Relaxed structures: CaPdO3

In CaPdO3, every Ca atom was replaced by Mg or Ba. Each began in the structure of CaPdO3, and the atoms and the lattice relaxed within its symmetry.

CaPdO3 (R-3), relaxed in PBEsol (VASP):
{"group": "R-3", "cell": {"a": 5.368, "c": 14.912}, "sites": [["Ca", "6c", 0, 0, 0.1364], ["O", "18f", 0.0161, 0.6344, 0.9267], ["Pd", "6c", 0, 0, 0.3385]]}

CaPdO3 (R-3), relaxed in HSE06 (VASP):
{"group": "R-3", "cell": {"a": 5.348, "c": 15.103}, "sites": [["Ca", "6c", 0, 0, 0.1364], ["O", "18f", 0.0168, 0.6338, 0.9277], ["Pd", "6c", 0, 0, 0.3379]]}

BaPdO3 (R-3), unstable to distortion according to a learned potential, relaxed in PBEsol (VASP):
{"group": "R-3", "cell": {"a": 5.559, "c": 16.91}, "sites": [["Ba", "6c", 0, 0, 0.1293], ["O", "18f", 0.007, 0.6151, 0.9357], ["Pd", "6c", 0, 0, 0.3352]]}

BaPdO3 (R-3), unstable to distortion according to a learned potential, relaxed in HSE06 (VASP):
{"group": "R-3", "cell": {"a": 5.533, "c": 17.261}, "sites": [["Ba", "6c", 0, 0, 0.1281], ["O", "18f", 0.008, 0.6151, 0.9369], ["Pd", "6c", 0, 0, 0.335]]}

BaPdO3 (R-3), held on the lattice of CaPdO3, relaxed in r2SCAN (VASP):
{"group": "R-3", "cell": {"a": 5.389, "c": 15.046}, "sites": [["Ba", "6c", 0, 0, 0.1175], ["O", "18f", 0.0023, 0.4256, 0.9217], ["Pd", "6c", 0, 0, 0.3353]]}

BaPdO3 (R-3), held on the lattice of CaPdO3, relaxed in PBEsol (VASP):
{"group": "R-3", "cell": {"a": 5.367, "c": 14.913}, "sites": [["Ba", "6c", 0, 0, 0.117], ["O", "18f", 0.0025, 0.5753, 0.9208], ["Pd", "6c", 0, 0, 0.3353]]}

BaPdO3 (R-3), held on the lattice of CaPdO3, relaxed in HSE06 (VASP):
{"group": "R-3", "cell": {"a": 5.349, "c": 15.1}, "sites": [["Ba", "6c", 0, 0, 0.1222], ["O", "18f", 0.0015, 0.415, 0.9252], ["Pd", "6c", 0, 0, 0.3351]]}
